Crystal record: Cd10Se8TeS (C222)

Cd10Se8TeS was modelled from Cd5Se4Te (I-4m2; itself made from Zn5Se4Te by substitution) by replacing 50% of the Te by S in an ordered pattern.

The geometry is from PBE (VASP, 450 eV cutoff) under symmetry constraints. Single-point runs followed with the hybrid HSE06@PBE (GPAW).

Computing times, on virtual CPUs of a shared server
Method | k-points | One run
PBE (VASP) | 4×4×4 | not given
r2SCAN (VASP) | 4×4×4 | not given
HSE06@PBE (GPAW) | 2×2×2 | 13 min on 6 CPUs
One run is the wall time to compute the 20-atom cell from scratch, at fixed geometry with those k-points, plus any analysis of its bands, orbitals and charges, which differs between methods.

Spin-orbit coupling is left out of the properties listed below, though the crystal holds Te. The formation energy's elemental references include the S8 molecule.

The crystal is orthorhombic (C222). Its primitive cell in POSCAR format:
Cd10Se8TeS
1.0
-4.3968 4.3968 0
-4.3973 -4.3973 0
2.1986 2.1986 15.521
Se Cd S Te
8 10 1 1
Direct
0.75 0.8992 0.2983
0.25 0.3994 0.2988
0.75 0.3008 0.1015
0.25 0.7987 0.0974
0.75 0.6992 0.8985
0.25 0.2013 0.9026
0.75 0.1008 0.7017
0.25 0.6006 0.7012
0.5165 0.3168 0.6017
0.9835 0.7849 0.6017
0.9835 0.2151 0.3983
0.5165 0.6832 0.3983
0.4951 0.0956 0.199
0.0049 0.6033 0.199
0.9945 0 0
0.5055 0.5 0
0.0049 0.3967 0.801
0.4951 0.9044 0.801
0.75 0.5 0.5
0.25 0 0.5

Band gap (eV): PBE gives 0.50, HSE06@PBE gives 1.21
Formation energy (eV/atom): PBE gives −0.602
Volume per atom (Å³): PBE gives 30.01

In PBE the gap is direct in this ordered cell; the valence edge is mainly Se p; the conduction edge is mainly Cd s.

At 0 K, the machine-learned potential PET-MAD-S 1.6+D3(BJ) finds no imaginary vibration in a supercell of 80 atoms.